Relaxed structures: Se

In pure Se, one Se atom in 27 was replaced by Br, Sb or I. All runs used one cell of 27 atoms, in which the atoms and the lattice relaxed.

Br substituting for Se in Se (P3121), 1 in 27, relaxed in r2SCAN+D3(BJ) (VASP):
27
Lattice="0 7.4976 5.1741 -6.3814 3.6802 -5.0865 -6.3814 -3.6802 5.0865" pbc="T T T"
Br -5.754 3.695 -3.381
Se -7.028 4.773 -1.337
Se -11.081 2.89 0.021
Se -2.601 2.878 -0.006
Se -6.876 3.021 0.149
Se -8.976 6.617 0.092
Se -4.771 6.609 0.065
Se -7.501 0.015 1.705
Se -3.185 0.015 1.705
Se -1.147 3.691 1.717
Se -9.663 3.753 1.745
Se -5.34 3.794 1.822
Se -7.528 7.518 1.782
Se -3.282 7.456 1.753
Se -8.962 0.871 3.387
Se -4.659 0.862 3.395
Se -11.153 4.599 3.433
Se -2.594 4.591 3.407
Se -6.825 4.629 3.48
Se -8.982 8.331 3.504
Se -4.7 8.318 3.477
Se -0.647 6.435 4.836
Se -6.825 2.899 5.105
Se -8.962 6.657 5.198
Se -4.659 6.666 5.189
Se -5.34 3.734 6.763
Se -6.876 4.507 8.435

Sb substituting for Se in Se (P3121), 1 in 27, relaxed in PBEsol+D3(BJ) (SIESTA) (doubtful: it relaxed to a cell whose proportions differ from the given one's by over 8%):
27
Lattice="0 6.7478 5.2482 -5.8015 3.3384 -5.1932 -5.8015 -3.3384 5.1932" pbc="T T T"
Sb -4.597 3.346 -3.456
Se -6.378 4.327 -1.695
Se -6.328 2.444 0.011
Se -2.466 2.422 0.008
Se -4.431 5.782 0.028
Se -10.199 2.344 0.125
Se -6.546 0.008 1.737
Se -2.825 0.008 1.737
Se -4.731 3.384 1.731
Se -6.726 6.73 1.745
Se -2.796 6.724 1.74
Se -8.597 3.378 1.789
Se -0.924 3.372 1.784
Se -4.413 0.959 3.424
Se -4.397 7.758 3.404
Se -8.176 0.975 3.492
Se -10.233 4.32 3.501
Se -6.31 4.318 3.48
Se -2.581 4.292 3.485
Se -8.267 7.68 3.521
Se -6.31 2.446 5.242
Se -2.581 2.472 5.237
Se -8.176 5.788 5.231
Se -0.577 5.775 5.224
Se -4.413 5.805 5.299
Se -4.731 3.379 6.992
Se -6.328 4.32 8.711

I substituting for Se in Se (P3121), 1 in 27, relaxed in r2SCAN+D3(BJ) (VASP):
27
Lattice="0 7.5848 5.2075 -6.4295 3.7093 -5.0997 -6.4295 -3.7093 5.0997" pbc="T T T"
I -5.731 3.728 -3.388
Se -7.108 4.815 -1.263
Se -2.603 2.899 0
Se -4.808 6.691 0.081
Se -6.942 3.029 0.198
Se -7.532 0.018 1.712
Se -3.216 0.018 1.712
Se -1.191 3.718 1.748
Se -9.753 3.791 1.764
Se -5.389 3.817 1.835
Se -3.323 7.54 1.768
Se -7.62 7.613 1.784
Se -8.976 0.875 3.412
Se -4.68 0.896 3.395
Se -2.67 4.612 3.415
Se -11.238 4.64 3.451
Se -6.847 4.672 3.5
Se -9.032 8.432 3.532
Se -4.734 8.372 3.516
Se -0.679 6.516 4.794
Se -4.734 -0.751 5.116
Se -6.847 2.95 5.131
Se -2.67 3.01 5.216
Se -8.976 6.746 5.219
Se -4.68 6.726 5.237
Se -5.389 3.805 6.797
Se -6.942 4.592 8.433
